Relaxed structures from a DFT study of interstitial C in ZnO (P63mc)

They can include metastable forms and reference structures, such as a clean host or a free molecule. Learned potentials proposed many of the starting structures, and made any amorphous part.

A periodic cell (CO36Zn36, charge +3, net moment 1 μB), relaxed in HSE06:
73
Lattice="9.7064 0 0 4.8532 8.406 0 0 0 10.4233" pbc="T T T"
O 13.49 7.935 1.79
O 9.698 1.553 1.853
O 3.188 1.893 1.946
O 6.305 1.957 1.937
O 4.782 4.737 1.949
O 8.109 4.593 1.971
O 11.308 4.615 1.957
O 6.589 7.413 1.95
O 9.759 7.457 1.97
C 8.817 0.704 2.105
Zn 4.738 0.908 2.548
Zn 6.396 3.845 2.544
Zn 3.24 3.729 2.619
Zn 9.704 3.769 2.633
Zn 8.164 6.459 2.596
Zn 1.864 0.766 2.692
Zn 11.106 6.354 2.706
Zn 5.095 6.455 2.688
Zn 7.309 1.37 3.338
O 4.906 0.928 4.537
O 6.482 3.681 4.534
O 1.627 0.897 4.587
O 3.257 3.714 4.571
O 9.729 3.665 4.551
O 4.876 6.545 4.587
O 8.146 6.495 4.557
O 11.374 6.523 4.573
O 8.015 0.96 4.956
Zn 3.256 1.856 5.209
Zn 8.1 4.627 5.206
Zn 11.352 4.625 5.224
Zn 4.862 4.657 5.207
Zn 6.542 7.423 5.232
Zn 9.73 7.472 5.23
Zn 9.774 1.852 5.307
Zn 12.972 7.404 5.307
Zn 6.245 1.993 5.518
O 3.276 1.846 7.161
O 4.879 4.641 7.16
O 8.101 4.637 7.164
O 11.347 4.647 7.171
O 6.527 7.427 7.172
O 9.736 7.457 7.182
O 9.758 1.852 7.267
O 12.968 7.43 7.267
O 6.421 1.891 7.38
Zn 8.078 0.936 7.716
Zn 1.698 0.875 7.768
Zn 3.262 3.711 7.791
Zn 9.725 3.76 7.788
Zn 4.926 6.492 7.773
Zn 8.136 6.495 7.807
Zn 11.316 6.492 7.804
Zn 4.814 0.877 7.895
Zn 6.487 3.792 7.892
O 8.092 0.955 9.74
O 1.682 0.882 9.754
O 3.256 3.723 9.766
O 9.741 3.737 9.787
O 6.486 3.752 9.85
O 4.923 6.521 9.759
O 8.151 6.501 9.781
O 11.365 6.518 9.81
O 4.86 0.905 9.851
Zn 9.769 1.848 9.979
Zn 13 7.468 10.012
Zn 3.249 1.874 10.383
Zn 6.476 1.87 10.35
Zn 11.367 4.648 10.38
Zn 4.846 4.67 10.382
Zn 8.121 4.653 10.4
Zn 6.542 7.433 10.374
Zn 9.742 7.444 10.397

A periodic cell (CO36Zn36, charge +2), relaxed in HSE06:
73
Lattice="9.7064 0 0 4.8532 8.406 0 0 0 10.4233" pbc="T T T"
Zn 6.476 1.871 0
O 13.772 8.02 1.597
O 9.862 1.64 1.75
O 3.216 1.888 1.951
O 6.254 1.98 1.991
O 8.136 4.548 1.983
O 11.317 4.59 1.958
O 4.785 4.771 1.954
O 6.668 7.38 1.969
O 9.784 7.443 1.982
C 8.938 0.775 2.105
Zn 4.761 0.893 2.599
Zn 9.73 3.616 2.579
Zn 3.264 3.723 2.618
Zn 6.394 3.844 2.573
Zn 8.204 6.407 2.616
Zn 1.86 0.768 2.66
Zn 11.082 6.301 2.732
Zn 5.062 6.527 2.651
Zn 7.493 1.327 3.253
O 9.706 3.644 4.532
O 1.583 0.892 4.57
O 4.814 0.909 4.576
O 3.232 3.722 4.577
O 6.439 3.733 4.555
O 8.137 6.48 4.577
O 11.344 6.512 4.593
O 4.829 6.576 4.565
O 7.919 0.988 5.04
Zn 3.195 1.861 5.215
Zn 8.088 4.607 5.206
Zn 11.312 4.608 5.224
Zn 4.827 4.693 5.205
Zn 6.521 7.417 5.202
Zn 9.712 1.825 5.293
Zn 12.933 7.439 5.303
Zn 9.706 7.468 5.261
Zn 6.204 1.994 5.443
O 6.522 7.42 7.147
O 3.248 1.85 7.166
O 8.093 4.626 7.172
O 4.854 4.655 7.159
O 11.332 4.653 7.175
O 9.728 7.452 7.214
O 9.739 1.848 7.256
O 6.37 1.913 7.334
O 12.954 7.433 7.265
Zn 8.026 0.957 7.688
Zn 1.67 0.866 7.76
Zn 3.25 3.712 7.799
Zn 9.717 3.743 7.801
Zn 4.908 6.509 7.77
Zn 8.118 6.486 7.821
Zn 11.322 6.498 7.835
Zn 4.803 0.891 7.902
Zn 6.46 3.783 7.891
O 1.699 0.861 9.731
O 8.07 0.994 9.698
O 4.937 6.518 9.74
O 3.263 3.714 9.776
O 9.753 3.73 9.791
O 8.161 6.486 9.793
O 11.4 6.533 9.841
O 4.869 0.9 9.858
O 6.484 3.749 9.854
Zn 9.778 1.824 10.023
Zn 13.035 7.518 10.065
Zn 3.252 1.857 10.393
Zn 8.127 4.635 10.414
Zn 4.851 4.677 10.387
Zn 11.376 4.651 10.386
Zn 6.545 7.426 10.4
Zn 9.752 7.442 10.408

A periodic cell (CO36Zn36, charge +1, net moment 1 μB), relaxed in HSE06:
73
Lattice="9.7064 0 0 4.8532 8.406 0 0 0 10.4233" pbc="T T T"
Zn 4.865 4.673 0.004
Zn 8.109 4.66 0.007
Zn 6.475 7.484 0.003
Zn 9.708 7.47 0.001
O 9.181 1.636 1.427
O 3.249 1.883 1.977
O 6.42 1.872 1.973
O 4.876 4.679 1.98
O 8.112 4.678 1.995
O 11.351 4.676 1.974
O 12.931 7.433 1.971
O 6.489 7.477 1.991
O 9.714 7.472 1.986
C 9.976 2.031 2.241
Zn 4.816 0.925 2.604
Zn 6.482 3.745 2.601
Zn 3.267 3.75 2.608
Zn 4.869 6.535 2.603
Zn 8.095 6.54 2.612
Zn 11.309 6.513 2.599
Zn 7.714 0.719 2.76
Zn 1.837 0.826 2.777
Zn 9.737 3.998 2.798
O 4.877 0.935 4.574
O 8.115 0.949 4.621
O 3.263 3.749 4.583
O 6.49 3.753 4.573
O 4.88 6.542 4.574
O 8.114 6.552 4.584
O 11.341 6.556 4.57
O 1.665 0.926 4.715
O 9.727 3.785 4.728
Zn 3.299 1.904 5.245
Zn 6.457 1.912 5.213
Zn 4.878 4.681 5.223
Zn 8.064 4.708 5.25
Zn 6.493 7.434 5.247
Zn 12.975 7.438 5.211
Zn 9.726 7.48 5.23
Zn 9.746 1.891 5.261
Zn 11.396 4.71 5.251
O 3.268 1.888 7.203
O 6.434 1.894 7.163
O 4.866 4.672 7.195
O 8.066 4.69 7.208
O 11.364 4.685 7.207
O 6.481 7.439 7.207
O 12.95 7.423 7.162
O 9.713 7.471 7.202
O 9.703 1.863 7.265
Zn 1.685 0.9 7.743
Zn 8.008 0.884 7.676
Zn 9.714 3.808 7.737
Zn 4.86 0.927 7.847
Zn 4.859 6.527 7.847
Zn 11.326 6.543 7.849
Zn 3.261 3.745 7.851
Zn 6.469 3.74 7.852
Zn 8.102 6.542 7.865
O 7.988 0.872 9.643
O 1.63 0.923 9.743
O 9.709 3.75 9.736
O 4.835 0.929 9.814
Zn 9.649 1.832 9.767
O 3.245 3.736 9.822
O 6.485 3.729 9.825
O 4.857 6.546 9.82
O 8.088 6.533 9.834
O 11.315 6.523 9.816
Zn 3.221 1.869 10.415
Zn 6.464 1.856 10.403
Zn 11.322 4.653 10.411
Zn 12.934 7.468 10.402

A periodic cell (CO36Zn36), relaxed in HSE06:
73
Lattice="9.7064 0 0 4.8532 8.406 0 0 0 10.4233" pbc="T T T"
Zn 3.209 1.858 0.023
Zn 6.484 1.851 0.004
Zn 8.123 4.648 0.027
Zn 11.308 4.643 0.02
Zn 4.863 4.67 0.018
Zn 6.482 7.481 0.017
Zn 9.714 7.471 0.01
O 9.084 1.62 1.327
O 3.252 1.87 1.994
O 6.397 1.873 1.991
O 4.863 4.672 1.988
O 8.093 4.709 1.997
O 11.35 4.697 1.993
O 6.511 7.428 1.986
O 12.929 7.428 1.983
O 9.725 7.48 1.99
C 9.903 2.007 2.202
Zn 4.807 0.925 2.623
Zn 3.244 3.737 2.609
Zn 6.491 3.751 2.594
Zn 4.877 6.539 2.596
Zn 8.114 6.545 2.627
Zn 11.311 6.517 2.614
Zn 7.808 0.781 2.71
Zn 1.695 0.855 2.714
Zn 9.71 3.871 2.771
O 4.887 0.938 4.595
O 8.12 0.955 4.615
O 3.273 3.757 4.593
O 6.493 3.765 4.577
O 4.889 6.543 4.577
O 8.126 6.56 4.604
O 11.348 6.571 4.588
O 1.687 0.925 4.725
O 9.74 3.818 4.771
Zn 3.297 1.905 5.234
Zn 6.47 1.918 5.194
Zn 9.768 1.907 5.213
Zn 4.881 4.686 5.228
Zn 8.075 4.711 5.247
Zn 11.402 4.72 5.25
Zn 6.5 7.451 5.235
Zn 9.734 7.487 5.243
Zn 12.987 7.454 5.191
O 12.956 7.418 7.147
O 3.277 1.891 7.204
O 6.433 1.901 7.15
O 9.708 1.861 7.239
O 4.869 4.672 7.205
O 8.066 4.69 7.213
O 11.375 4.691 7.215
O 6.485 7.435 7.205
O 9.723 7.475 7.218
Zn 8.018 0.89 7.641
Zn 1.684 0.904 7.732
Zn 9.721 3.798 7.729
Zn 4.866 0.936 7.859
Zn 3.261 3.742 7.866
Zn 6.475 3.739 7.861
Zn 4.862 6.532 7.851
Zn 8.106 6.541 7.869
Zn 11.339 6.544 7.863
O 7.954 0.851 9.587
O 1.637 0.91 9.721
O 9.713 3.746 9.714
O 4.837 0.933 9.824
Zn 9.633 1.808 9.821
O 3.24 3.731 9.834
O 6.485 3.727 9.831
O 4.856 6.543 9.821
O 8.098 6.528 9.831
O 11.322 6.518 9.826
Zn 12.939 7.484 10.42

A periodic cell (CO36Zn36, charge +3, net moment 1 μB), relaxed in HSE06:
73
Lattice="9.7064 0 0 4.8532 8.406 0 0 0 10.4233" pbc="T T T"
Zn 11.348 4.643 0.002
O 4.737 6.288 0.061
Zn 6.527 7.464 0.133
C 4.104 5.889 1.216
O 13.249 6.942 1.883
O 3.304 1.924 1.962
O 9.733 1.87 1.97
O 6.473 1.967 1.966
O 11.313 4.632 1.978
O 8.09 4.712 1.971
O 4.738 5 2.004
O 9.824 7.501 1.957
O 6.579 7.539 2.091
Zn 4.886 0.948 2.602
Zn 1.689 1.04 2.613
Zn 6.486 3.841 2.576
Zn 9.695 3.755 2.593
Zn 11.32 6.461 2.613
Zn 8.218 6.567 2.619
Zn 8.097 1.272 2.689
Zn 3.178 3.724 2.653
Zn 5.186 6.888 3.162
O 6.446 3.765 4.54
O 1.62 0.925 4.579
O 4.87 0.929 4.559
O 8.1 0.922 4.561
O 3.25 3.736 4.603
O 9.691 3.708 4.554
O 8.123 6.544 4.581
O 11.352 6.54 4.554
O 4.887 6.568 4.982
Zn 3.257 1.846 5.194
Zn 6.457 1.882 5.177
Zn 9.737 1.872 5.243
Zn 8.107 4.677 5.182
Zn 11.292 4.661 5.169
Zn 9.74 7.48 5.216
Zn 4.849 4.587 5.28
Zn 12.84 7.525 5.288
Zn 6.688 7.57 5.364
O 6.473 1.838 7.137
O 8.116 4.681 7.149
O 11.293 4.662 7.126
O 3.223 1.793 7.156
O 9.723 1.854 7.202
O 9.694 7.462 7.179
Zn 4.857 6.542 7.32
O 6.507 7.465 7.299
O 12.908 7.478 7.293
O 4.847 4.619 7.367
Zn 3.104 3.636 7.701
Zn 6.594 3.671 7.728
Zn 4.857 0.915 7.802
Zn 8.094 0.98 7.802
Zn 9.705 3.728 7.817
Zn 11.26 6.487 7.79
Zn 1.614 0.933 7.889
Zn 8.127 6.508 7.871
O 3.157 3.634 9.69
O 6.559 3.697 9.728
Zn 4.848 4.439 9.699
O 4.876 0.929 9.784
O 8.112 0.954 9.803
O 9.725 3.734 9.789
O 8.063 6.535 9.842
O 11.293 6.502 9.772
O 1.598 0.86 9.856
Zn 12.806 7.543 10.151
Zn 3.238 1.812 10.411
Zn 6.468 1.866 10.408
Zn 9.738 1.888 10.416
Zn 8.127 4.667 10.419
Zn 9.696 7.473 10.404

A periodic cell (CO36Zn36, charge +4), relaxed in DD-RSH-CAM:
73
Lattice="9.7064 0 0 4.8532 8.406 0 0 0 10.4233" pbc="T T T"
O 4.679 6.261 0.088
Zn 6.637 7.543 0.116
C 4.335 6.011 1.299
O 11.334 4.651 1.947
O 4.716 4.973 1.889
O 13.315 6.885 1.878
O 3.307 1.926 1.959
O 9.735 1.874 1.977
O 6.468 1.951 1.962
O 8.087 4.712 1.978
O 9.798 7.492 1.961
O 6.534 7.534 2.065
Zn 4.882 0.943 2.605
Zn 1.7 1.056 2.594
Zn 6.549 3.781 2.616
Zn 9.709 3.763 2.579
Zn 8.189 6.568 2.618
Zn 8.094 1.305 2.702
Zn 3.131 3.697 2.672
Zn 11.235 6.43 2.655
Zn 5.242 7.058 3.296
O 9.7 3.708 4.535
O 1.608 0.89 4.558
O 4.865 0.928 4.559
O 8.107 0.908 4.557
O 3.248 3.737 4.601
O 6.448 3.762 4.551
O 8.111 6.544 4.575
O 11.344 6.528 4.571
O 4.881 6.568 5.032
Zn 3.252 1.839 5.19
Zn 6.452 1.866 5.184
Zn 9.741 1.871 5.236
Zn 11.288 4.649 5.194
Zn 8.12 4.677 5.185
Zn 9.729 7.482 5.216
Zn 4.849 4.57 5.292
Zn 12.813 7.526 5.318
Zn 6.734 7.581 5.429
O 3.218 1.801 7.15
O 6.474 1.831 7.136
O 8.119 4.688 7.146
O 11.287 4.66 7.14
O 9.724 1.849 7.193
O 9.69 7.464 7.179
Zn 4.861 6.548 7.288
O 6.509 7.469 7.335
O 12.905 7.472 7.312
O 4.851 4.624 7.394
Zn 3.098 3.637 7.704
Zn 6.611 3.661 7.71
Zn 4.853 0.917 7.797
Zn 8.097 0.985 7.792
Zn 9.696 3.72 7.801
Zn 11.248 6.486 7.781
Zn 1.614 0.947 7.887
Zn 8.135 6.503 7.877
Zn 4.864 4.422 9.634
O 3.157 3.674 9.699
O 6.568 3.69 9.71
O 4.875 0.932 9.785
O 8.116 0.954 9.799
O 9.696 3.719 9.776
O 8.083 6.527 9.849
O 11.292 6.486 9.774
O 1.613 0.901 9.858
Zn 12.781 7.55 10.082
Zn 3.26 1.853 10.405
Zn 6.472 1.868 10.398
Zn 9.729 1.887 10.418
Zn 11.297 4.621 10.385
Zn 8.116 4.658 10.421
Zn 9.712 7.479 10.405

A periodic cell (CO36Zn36, charge +3, net moment 1 μB), relaxed in DD-RSH-CAM:
73
Lattice="9.7064 0 0 4.8532 8.406 0 0 0 10.4233" pbc="T T T"
O 9.7 1.545 1.839
O 13.502 7.942 1.776
O 6.317 1.946 1.938
O 3.189 1.89 1.953
O 8.11 4.6 1.974
O 11.304 4.619 1.964
O 4.791 4.733 1.956
O 6.58 7.42 1.956
O 9.749 7.453 1.977
C 8.837 0.698 2.075
Zn 4.744 0.913 2.538
Zn 6.401 3.831 2.536
Zn 3.24 3.731 2.614
Zn 9.701 3.779 2.637
Zn 8.15 6.467 2.595
Zn 1.857 0.773 2.695
Zn 11.1 6.358 2.71
Zn 5.092 6.456 2.689
Zn 7.289 1.368 3.363
O 4.924 0.932 4.534
O 6.487 3.662 4.531
O 1.631 0.901 4.593
O 3.259 3.712 4.569
O 9.73 3.664 4.554
O 4.877 6.54 4.591
O 8.142 6.495 4.558
O 11.37 6.524 4.578
O 8.018 0.955 4.972
Zn 3.264 1.855 5.206
Zn 4.866 4.649 5.202
Zn 8.098 4.627 5.203
Zn 11.358 4.623 5.222
Zn 6.537 7.426 5.234
Zn 9.725 7.473 5.228
Zn 9.772 1.852 5.314
Zn 12.972 7.401 5.317
Zn 6.258 1.984 5.534
O 3.28 1.848 7.16
O 4.883 4.638 7.157
O 8.099 4.64 7.163
O 11.349 4.646 7.169
O 6.526 7.428 7.173
O 9.734 7.459 7.182
O 9.761 1.856 7.278
O 12.967 7.427 7.28
O 6.42 1.891 7.395
Zn 8.079 0.937 7.713
Zn 1.703 0.876 7.764
Zn 3.266 3.713 7.791
Zn 9.725 3.768 7.784
Zn 4.929 6.487 7.77
Zn 8.134 6.499 7.806
Zn 11.31 6.489 7.799
Zn 4.815 0.879 7.897
Zn 6.488 3.791 7.893
O 1.681 0.885 9.748
O 8.091 0.955 9.729
O 3.256 3.724 9.77
O 9.739 3.741 9.781
O 4.921 6.519 9.752
O 8.145 6.505 9.783
O 11.36 6.518 9.803
O 4.855 0.904 9.853
O 6.485 3.752 9.85
Zn 9.765 1.85 9.958
Zn 12.997 7.468 9.989
Zn 6.473 1.869 10.347
Zn 3.244 1.873 10.388
Zn 11.364 4.649 10.382
Zn 4.847 4.671 10.387
Zn 8.12 4.655 10.401
Zn 6.536 7.435 10.374
Zn 9.739 7.443 10.401

A periodic cell (CO36Zn36, charge +2), relaxed in DD-RSH-CAM:
73
Lattice="9.7064 0 0 4.8532 8.406 0 0 0 10.4233" pbc="T T T"
O 13.779 8.032 1.593
O 9.849 1.622 1.747
O 3.21 1.885 1.956
O 6.254 1.975 1.988
O 8.13 4.556 1.985
O 11.309 4.59 1.967
O 4.79 4.77 1.962
O 6.66 7.39 1.973
O 9.771 7.442 1.99
C 8.934 0.773 2.097
Zn 4.756 0.902 2.589
Zn 9.721 3.628 2.578
Zn 3.26 3.725 2.611
Zn 6.391 3.834 2.566
Zn 8.187 6.418 2.614
Zn 5.061 6.532 2.646
Zn 1.839 0.78 2.658
Zn 11.079 6.307 2.73
Zn 7.472 1.317 3.261
O 9.712 3.642 4.531
O 1.594 0.897 4.577
O 4.836 0.91 4.574
O 3.233 3.718 4.573
O 6.45 3.717 4.555
O 8.135 6.479 4.577
O 11.346 6.511 4.593
O 4.84 6.568 4.566
O 7.931 0.978 5.041
Zn 3.212 1.857 5.211
Zn 8.093 4.608 5.206
Zn 11.32 4.608 5.227
Zn 4.834 4.681 5.199
Zn 6.519 7.422 5.206
Zn 9.719 1.828 5.301
Zn 12.939 7.429 5.313
Zn 9.706 7.465 5.254
Zn 6.228 1.98 5.458
O 3.252 1.851 7.165
O 4.859 4.648 7.156
O 8.092 4.632 7.173
O 11.332 4.649 7.179
O 6.52 7.422 7.15
O 9.729 7.453 7.211
O 6.374 1.908 7.347
O 9.746 1.85 7.262
O 12.955 7.433 7.276
Zn 8.037 0.958 7.688
Zn 1.676 0.869 7.761
Zn 3.251 3.713 7.798
Zn 9.714 3.746 7.8
Zn 4.913 6.499 7.768
Zn 8.12 6.492 7.816
Zn 11.319 6.495 7.83
Zn 4.804 0.891 7.899
Zn 6.466 3.78 7.887
O 1.695 0.866 9.728
O 8.068 0.992 9.69
O 4.934 6.514 9.733
O 3.261 3.719 9.777
O 9.752 3.734 9.787
O 6.482 3.752 9.85
O 8.158 6.493 9.793
O 11.396 6.532 9.833
O 4.862 0.901 9.856
Zn 9.771 1.827 10.029
Zn 13.036 7.517 10.059
Zn 3.246 1.86 10.396
Zn 6.469 1.874 10.412
Zn 8.124 4.638 10.413
Zn 4.851 4.679 10.394
Zn 11.371 4.653 10.39
Zn 6.54 7.429 10.4
Zn 9.751 7.442 10.414

A periodic cell (CO36Zn36, charge +1, net moment 1 μB), relaxed in DD-RSH-CAM:
73
Lattice="9.7064 0 0 4.8532 8.406 0 0 0 10.4233" pbc="T T T"
Zn 4.863 4.672 0.008
Zn 8.104 4.66 0.006
Zn 6.473 7.481 0.003
Zn 9.709 7.471 0.004
O 9.19 1.635 1.427
O 3.257 1.873 1.98
O 6.426 1.872 1.974
O 4.863 4.674 1.984
O 8.104 4.678 1.998
O 11.347 4.687 1.978
O 12.933 7.437 1.972
O 6.487 7.472 1.995
O 9.709 7.47 1.991
C 9.976 2.027 2.225
Zn 4.833 0.931 2.597
Zn 3.254 3.743 2.607
Zn 6.474 3.745 2.6
Zn 4.865 6.531 2.602
Zn 8.091 6.536 2.603
Zn 11.32 6.525 2.594
Zn 7.735 0.731 2.751
Zn 1.866 0.804 2.792
Zn 9.73 4.029 2.804
O 4.873 0.935 4.571
O 8.111 0.946 4.621
O 3.257 3.747 4.583
O 6.487 3.753 4.575
O 4.877 6.54 4.576
O 8.11 6.548 4.578
O 11.339 6.553 4.568
O 1.668 0.922 4.721
O 9.724 3.786 4.73
Zn 6.455 1.908 5.216
Zn 4.872 4.678 5.222
Zn 12.971 7.438 5.215
Zn 9.723 7.479 5.226
Zn 3.299 1.904 5.253
Zn 9.742 1.887 5.265
Zn 8.059 4.705 5.256
Zn 11.393 4.708 5.255
Zn 6.489 7.429 5.254
O 3.268 1.887 7.209
O 6.438 1.89 7.167
O 4.863 4.672 7.199
O 8.066 4.689 7.213
O 11.363 4.686 7.21
O 6.48 7.439 7.212
O 12.948 7.427 7.166
O 9.713 7.471 7.202
O 9.706 1.865 7.277
Zn 1.687 0.897 7.741
Zn 8.011 0.886 7.683
Zn 9.714 3.811 7.737
Zn 4.86 0.927 7.84
Zn 3.26 3.745 7.847
Zn 6.466 3.74 7.843
Zn 4.857 6.526 7.84
Zn 11.326 6.543 7.843
Zn 8.102 6.542 7.857
O 7.995 0.877 9.643
O 1.637 0.919 9.736
O 9.708 3.758 9.731
O 4.84 0.929 9.811
Zn 9.658 1.838 9.765
O 3.242 3.736 9.82
O 6.483 3.731 9.818
O 4.856 6.544 9.816
O 8.09 6.534 9.828
O 11.317 6.527 9.813
Zn 3.225 1.867 10.414
Zn 6.468 1.858 10.402
Zn 11.322 4.657 10.412
Zn 12.937 7.472 10.4

A periodic cell (CO36Zn36), relaxed in DD-RSH-CAM:
73
Lattice="9.7064 0 0 4.8532 8.406 0 0 0 10.4233" pbc="T T T"
Zn 3.217 1.858 0.017
Zn 6.485 1.852 0.002
Zn 4.861 4.668 0.018
Zn 8.117 4.653 0.022
Zn 11.313 4.652 0.015
Zn 6.481 7.478 0.014
Zn 9.714 7.472 0.011
O 9.094 1.618 1.339
O 3.259 1.866 1.992
O 6.403 1.873 1.99
O 4.856 4.667 1.989
O 8.085 4.707 1.997
O 11.351 4.703 1.991
O 6.505 7.427 1.986
O 12.931 7.428 1.984
O 9.718 7.476 1.994
C 9.911 2.008 2.209
Zn 4.819 0.927 2.615
Zn 3.238 3.733 2.606
Zn 6.482 3.749 2.593
Zn 4.872 6.532 2.595
Zn 8.107 6.542 2.62
Zn 11.316 6.524 2.609
Zn 1.725 0.837 2.726
Zn 7.822 0.786 2.697
Zn 9.707 3.903 2.772
O 4.88 0.935 4.59
O 8.116 0.953 4.608
O 3.266 3.752 4.593
O 6.492 3.761 4.577
O 4.886 6.541 4.577
O 8.121 6.558 4.599
O 11.346 6.566 4.585
O 1.685 0.923 4.734
O 9.735 3.814 4.771
Zn 3.297 1.901 5.243
Zn 6.467 1.91 5.196
Zn 9.76 1.902 5.221
Zn 4.878 4.682 5.225
Zn 6.497 7.446 5.245
Zn 9.732 7.484 5.241
Zn 12.981 7.454 5.194
Zn 8.071 4.71 5.254
Zn 11.397 4.717 5.254
O 12.956 7.426 7.15
O 3.274 1.889 7.212
O 6.439 1.897 7.152
O 9.71 1.864 7.248
O 4.867 4.672 7.205
O 8.067 4.69 7.219
O 11.373 4.692 7.218
O 6.484 7.438 7.212
O 9.723 7.476 7.218
Zn 1.679 0.906 7.735
Zn 8.024 0.894 7.654
Zn 9.72 3.797 7.729
Zn 4.861 6.532 7.843
Zn 4.868 0.938 7.85
Zn 3.26 3.743 7.857
Zn 6.473 3.738 7.85
Zn 8.106 6.542 7.861
Zn 11.341 6.546 7.854
O 7.965 0.856 9.595
O 1.639 0.911 9.724
O 9.712 3.755 9.716
O 4.842 0.932 9.817
Zn 9.639 1.819 9.844
O 3.239 3.73 9.828
O 6.484 3.728 9.824
O 4.856 6.542 9.817
O 8.1 6.532 9.824
O 11.322 6.524 9.82
Zn 12.941 7.483 10.418

A periodic cell (CO36Zn36, charge +3, net moment 1 μB), relaxed in DD-RSH-CAM:
73
Lattice="9.7064 0 0 4.8532 8.406 0 0 0 10.4233" pbc="T T T"
O 4.732 6.289 0.083
Zn 6.536 7.466 0.151
C 4.091 5.88 1.221
O 13.238 6.928 1.877
O 3.298 1.926 1.964
O 9.732 1.871 1.974
O 6.464 1.958 1.963
O 11.311 4.634 1.98
O 8.086 4.711 1.975
O 4.732 5.011 2.015
O 9.818 7.495 1.958
O 6.575 7.541 2.106
Zn 4.877 0.945 2.601
Zn 1.687 1.037 2.618
Zn 6.494 3.825 2.579
Zn 9.694 3.755 2.595
Zn 11.308 6.457 2.618
Zn 8.212 6.567 2.621
Zn 8.092 1.277 2.689
Zn 3.174 3.724 2.652
Zn 5.167 6.84 3.132
O 6.447 3.771 4.542
O 1.626 0.938 4.583
O 4.873 0.932 4.562
O 8.103 0.928 4.561
O 3.254 3.744 4.604
O 9.695 3.713 4.557
O 8.129 6.541 4.583
O 11.356 6.539 4.561
O 4.895 6.567 4.975
Zn 3.262 1.853 5.196
Zn 6.459 1.883 5.178
Zn 9.741 1.876 5.245
Zn 8.111 4.678 5.191
Zn 11.296 4.66 5.177
Zn 9.74 7.482 5.212
Zn 4.853 4.586 5.283
Zn 12.847 7.527 5.279
Zn 6.685 7.574 5.342
O 6.476 1.837 7.139
O 11.294 4.663 7.134
O 3.224 1.799 7.159
O 9.723 1.85 7.208
O 8.117 4.681 7.159
O 9.697 7.462 7.18
Zn 4.865 6.551 7.275
O 6.513 7.47 7.279
O 12.91 7.476 7.279
O 4.85 4.628 7.377
Zn 3.109 3.64 7.707
Zn 6.593 3.669 7.728
Zn 4.856 0.915 7.801
Zn 8.094 0.975 7.801
Zn 9.707 3.726 7.814
Zn 11.264 6.491 7.787
Zn 1.618 0.929 7.886
Zn 8.124 6.513 7.869
O 3.165 3.643 9.691
O 6.554 3.696 9.723
Zn 4.851 4.466 9.692
O 4.87 0.927 9.785
O 8.109 0.951 9.803
O 9.721 3.731 9.789
O 8.062 6.533 9.843
O 11.296 6.502 9.77
O 1.6 0.857 9.859
Zn 12.818 7.535 10.152
Zn 3.238 1.819 10.411
Zn 6.465 1.866 10.402
Zn 9.737 1.885 10.417
Zn 11.344 4.64 10.422
Zn 8.124 4.663 10.419
Zn 9.698 7.471 10.404

A periodic cell (CO36Zn36, charge +2), relaxed in HSE06:
73
Lattice="9.7064 0 0 4.8532 8.406 0 0 0 10.4233" pbc="T T T"
Zn 6.473 7.471 0.003
O 13.009 6.477 1.601
O 4.574 4.661 1.747
O 9.646 1.814 1.984
O 3.264 1.875 1.953
O 6.405 1.917 1.962
O 11.152 4.547 1.968
O 7.963 4.69 1.984
O 9.825 7.479 1.955
O 6.677 7.607 1.991
C 4.299 5.887 2.111
Zn 4.829 0.914 2.614
Zn 1.632 1.034 2.598
Zn 9.541 3.7 2.612
Zn 6.362 3.776 2.578
Zn 11.212 6.365 2.646
Zn 8.219 6.553 2.568
Zn 8.005 1.25 2.726
Zn 2.976 3.609 2.661
Zn 5.479 6.869 3.25
O 6.391 3.781 4.529
O 4.843 0.949 4.573
O 8.057 0.929 4.593
O 1.611 0.978 4.578
O 9.632 3.723 4.574
O 3.221 3.786 4.573
O 11.363 6.537 4.563
O 8.099 6.564 4.553
O 4.979 6.662 5.045
Zn 3.247 1.905 5.215
Zn 6.425 1.909 5.228
Zn 8.034 4.7 5.208
Zn 11.253 4.654 5.202
Zn 9.736 7.489 5.203
Zn 9.701 1.872 5.263
Zn 4.816 4.69 5.295
Zn 12.912 7.496 5.304
Zn 6.71 7.638 5.446
O 11.251 4.649 7.147
O 3.214 1.862 7.167
O 6.45 1.868 7.18
O 9.677 1.855 7.216
O 8.052 4.686 7.172
O 9.686 7.475 7.159
O 4.815 4.642 7.258
O 6.558 7.536 7.341
O 12.904 7.473 7.27
Zn 4.905 6.569 7.689
Zn 4.825 0.93 7.795
Zn 8.053 0.953 7.831
Zn 3.146 3.719 7.757
Zn 6.474 3.723 7.797
Zn 9.646 3.73 7.818
Zn 11.264 6.501 7.765
Zn 1.605 1 7.901
Zn 8.132 6.517 7.891
O 3.132 3.703 9.73
O 4.914 6.529 9.699
O 11.261 6.48 9.734
O 4.825 0.925 9.77
O 8.044 0.876 9.836
O 6.447 3.699 9.786
O 9.629 3.699 9.793
O 1.582 0.942 9.858
O 8.094 6.524 9.853
Zn 4.784 4.631 10.025
Zn 12.931 7.374 10.074
Zn 6.43 1.838 10.391
Zn 9.656 1.845 10.413
Zn 3.223 1.86 10.397
Zn 11.248 4.634 10.401
Zn 8.042 4.658 10.415
Zn 9.713 7.476 10.392
